Magnetic moments of Ca2NiAl3O8 (P21)

The starting structure is that of SrAl2O4 (P21), with the Al on one of its sites replaced by Ni, and Sr replaced by Ca.

VASP relaxed the atoms and the lattice in PBE+U, with PBE PAW potentials (O, Al, Ca_pv, Ni_pv), a 520 eV cutoff, Gaussian smearing of 0.05 eV, U = 6.2 eV on Ni d and 5×3×3 k-points along the computed cell's own vectors. r2SCAN was run once at that geometry, with no U, from the same starting spins. The spins are collinear and spin–orbit coupling is left out, so no moment has an orbital part. An atom's moment is the part within a sphere round it, so the atoms' moments needn't add up to the cell's. In a test, such moments on V to Ni lay typically 0.2 to 0.4 μB from measured ordered moments. In a test, a search of spin orders like the one below ended with antiparallel spins for three in four known antiferromagnets, and with parallel ones for seven in eight ferromagnets.

Computing times, on virtual CPUs of a shared Intel Xeon server
Method | k-points | Work | Runs | Total CPU time
PBE+U (VASP) | 5×3×3 | 1 cell of 28 atoms, relaxed | 10 | 6.3 h
r2SCAN (VASP) | 5×3×3 | 1 cell of 28 atoms, fixed geometry | 1 | 84 min
A total includes any relaxation, mostly from another method's geometry, and further runs for band edges, spin states, other properties or references, whose cells and meshes can differ.

The PBE+U formation energy is against the pure elements, each relaxed by the same method but with no U on Ni. It includes the fitted corrections of Wang et al. (2021) that the Materials Project uses: −0.687 eV for each O and −2.541 eV for each Ni. In a test on known compounds, such values lay typically 0.05 eV per atom from measured enthalpies, and over 0.18 in one case of ten. It doesn't show whether the crystal is stable against other compounds.

Net spin moment of the 28-atom cell: PBE+U gives 6.00 μB, r2SCAN gives 5.98 μB
Formation energy: PBE+U gives −2.962 eV/atom
Volume: PBE+U gives 13.36 Å³ per atom

In PBE+U the state given has parallel spins, and a gap at the computed k-points. Its spins started with sizes of 3 μB on Ni. The crystal was first relaxed from a start with parallel spins, and one other pattern of signs was then tried at that geometry. The first state is the one given. The other had antiparallel spins that cancel, and lay within 1 meV per atom of Ni of it, above or below. So small a difference leaves the true order open. The relaxation kept the symmetry of the atoms and their starting spins. Any distortions of under 0.02 Å were then averaged out.

The crystal is monoclinic (P21). Its 28-atom cell in fractional coordinates:
a, b, c = 5.165, 8.773, 8.293 Å; α, β, γ = 90°, 95.27°, 90°
O 0.6132 0.4032 0.9802
O 0.3868 0.9032 0.0198
O 0.909 0.7182 0.4901
O 0.091 0.2182 0.5099
O 0.9193 0.1545 0.1794
O 0.0807 0.6545 0.8206
O 0.9466 0.8043 0.1676
O 0.0534 0.3043 0.8324
O 0.9305 0.4888 0.2559
O 0.0695 0.9888 0.7441
O 0.3688 0.9886 0.3466
O 0.6312 0.4886 0.6534
O 0.5531 0.1659 0.7351
O 0.4469 0.6659 0.2649
O 0.4054 0.317 0.2758
O 0.5946 0.817 0.7242
Al 0.8 0.6632 0.6782
Al 0.2 0.1632 0.3218
Al 0.2067 0.1716 0.7125
Al 0.7933 0.6716 0.2875
Al 0.7151 0.34 0.7929
Al 0.2849 0.84 0.2071
Ca 0.2018 0.4813 0.0305
Ca 0.7982 0.9813 0.9695
Ca 0.2668 0.4926 0.4639
Ca 0.7332 0.9926 0.5361
Ni 0.7144 0.3266 0.1837
Ni 0.2856 0.8266 0.8163

Spin moments in μB, in the same order of atoms:
PBE+U: 0.19 0.19 0.01 0.01 0.17 0.17 0.01 0.01 0.14 0.14 0.01 0.01 0.00 0.00 0.16 0.16 0.00 0.00 0.00 0.00 0.00 0.00 0.00 0.00 0.01 0.01 2.11 2.11
r2SCAN: 0.22 0.22 0.01 0.01 0.21 0.21 0.01 0.01 0.18 0.18 0.02 0.02 0.00 0.00 0.19 0.19 0.00 0.00 0.00 0.00 0.00 0.00 0.00 0.00 0.01 0.01 1.96 1.96